Monoclinic ScIn3Ga2As6 from first principles

This crystal was derived from ScIn3Al2N6 (Cm; itself made from AlN by substitution) by replacing Al by Ga, then replacing N by As.

Method
We optimised the atoms and lattice with plane-wave PBEsol in VASP, keeping the symmetry. We then ran r2SCAN+rVV10 (VASP) on the result. For comparison we relaxed it with the machine-learned potential PET-OMAD-S+D3(BJ).

Computing times, on virtual CPUs of a shared server
Method | k-points | One run
PBEsol (VASP) | 6×6×3 | 3.9 min on 4 CPUs
r2SCAN+rVV10 (VASP) | 6×6×3 | 6.5 min on 6 CPUs
PET-OMAD-S+D3(BJ) | n/a | 1 s on 1 CPU
One run is the wall time to compute the 12-atom cell from scratch, at fixed geometry with those k-points, plus any analysis of its bands, orbitals and charges, which differs between methods.

Structure
The crystal is monoclinic (Cm). Its primitive cell in fractional coordinates:
a, b, c = 4.187, 8.042, 10.13 Å; α, β, γ = 106.24°, 90°, 105.09°
As 0.7423 0.4846 0.5914
As 0.0127 0.0253 0.6581
As 0.0738 0.1476 0.2746
As 0.3377 0.6754 0.3223
As 0.3993 0.7986 0.9086
As 0.6831 0.3661 0.9896
Ga 0.2242 0.4485 0.4492
Ga 0.8917 0.7834 0.77
Sc 0.2825 0.565 0.0536
In 0.6165 0.2329 0.7212
In 0.9423 0.8847 0.3919
In 0.554 0.1079 0.1095

Stability
At 0 K, PET-OMAD-S+D3(BJ) finds no imaginary vibration in a supercell of 24 atoms.

Properties
Property | PBEsol | PET-OMAD-S+D3(BJ) | r2SCAN+rVV10
Band gap (eV) | 0.18 | n/a | 0.60
Formation energy (eV/atom) | −0.297 | −0.244 | n/a
Volume per atom (Å³) | 26.27 | 25.42 | n/a
Bulk modulus (GPa) | n/a | 60 | n/a

The PBEsol gap is so narrow that the bands may be crossed or inverted. The tight-binding model GFN1-xTB has no result, as it failed a test of convergence.